Relaxed structures: Ac2PH2Br

In Ac2PH2Br, a fraction x of the P atoms was replaced by As. Every composition used one cell of 12 atoms with 2 of these sites, and the atoms and the lattice relaxed.

Ac2PH2Br (P-3m1), relaxed in LDA (VASP):
{"group": "P-3m1", "cell": {"a": 4.225, "c": 8.119}, "sites": [["Ac", "2d", "1/3", "2/3", 0.7757], ["Br", "1b", 0, 0, 0.5], ["H", "2d", "1/3", "2/3", 0.26], ["P", "1a", 0, 0, 0]]}

Ac2PH2Br (started in P-3m1), relaxed in TM (VASP):
{"group": "C2/m", "cell": {"a": 7.385, "b": 4.265, "c": 8.317, "beta": 90.03}, "sites": [["Ac", "4i", 0.1663, 0.5, 0.7796], ["Br", "2c", 0, 0, 0.5], ["H", "4i", 0.1674, 0.5, 0.2567], ["P", "2a", 0, 0, 0]]}

Ac4AsPH4Br2 (C2/m), relaxed in PBEsol (our DFT code):
{"group": "C2/m", "cell": {"a": 18.122, "b": 4.262, "c": 7.384, "beta": 114.04}, "sites": [["Ac", "4i", 0.1116, 0, 0.776], ["Ac", "4i", 0.1132, 0.5, 0.2821], ["As", "2a", 0, 0, 0], ["Br", "4i", 0.2499, 0.5, 0.7508], ["H", "4i", 0.1301, 0.5, 0.9638], ["H", "4i", 0.1304, 0, 0.4633], ["P", "2d", 0, 0.5, 0.5]]}

Ac4AsPH4Br2 (C2/m), relaxed in LDA (VASP):
{"group": "C2/m", "cell": {"a": 17.909, "b": 4.241, "c": 7.347, "beta": 114.22}, "sites": [["Ac", "4i", 0.1127, 0, 0.7771], ["Ac", "4i", 0.1143, 0.5, 0.2831], ["As", "2a", 0, 0, 0], ["Br", "4i", 0.25, 0, 0.2487], ["H", "4i", 0.1311, 0.5, 0.9648], ["H", "4i", 0.1316, 0, 0.4645], ["P", "2d", 0, 0.5, 0.5]]}

Ac4AsPH4Br2 (C2/m), relaxed in TM (VASP):
{"group": "C2/m", "cell": {"a": 18.285, "b": 4.281, "c": 7.415, "beta": 113.89}, "sites": [["Ac", "4i", 0.111, 0, 0.775], ["Ac", "4i", 0.1126, 0.5, 0.281], ["As", "2a", 0, 0, 0], ["Br", "4i", 0.25, 0.5, 0.7507], ["H", "4i", 0.1308, 0.5, 0.9634], ["H", "4i", 0.1311, 0, 0.4632], ["P", "2d", 0, 0.5, 0.5]]}

Ac2AsH2Br (P-3m1), relaxed in r2SCAN (our DFT code):
{"group": "P-3m1", "cell": {"a": 4.331, "c": 8.554}, "sites": [["Ac", "2d", "1/3", "2/3", 0.2242], ["As", "1a", 0, 0, 0], ["Br", "1b", 0, 0, 0.5], ["H", "2d", "1/3", "2/3", 0.738]]}

Ac2AsH2Br (started in P-3m1), relaxed in PBEsol (our DFT code):
{"group": "C2/m", "cell": {"a": 7.412, "b": 4.279, "c": 8.325, "beta": 90.01}, "sites": [["Ac", "4i", 0.1666, 0.5, 0.7724], ["As", "2a", 0, 0, 0], ["Br", "2c", 0, 0, 0.5], ["H", "4i", 0.1667, 0.5, 0.2629]]}

Ac2AsH2Br (started in P-3m1), relaxed in TM (VASP):
{"group": "C2/m", "cell": {"a": 7.443, "b": 4.297, "c": 8.409, "beta": 90.0}, "sites": [["Ac", "4i", 0.1666, 0.5, 0.2261], ["As", "2a", 0, 0, 0], ["Br", "2c", 0, 0, 0.5], ["H", "4i", 0.1668, 0.5, 0.7366]]}
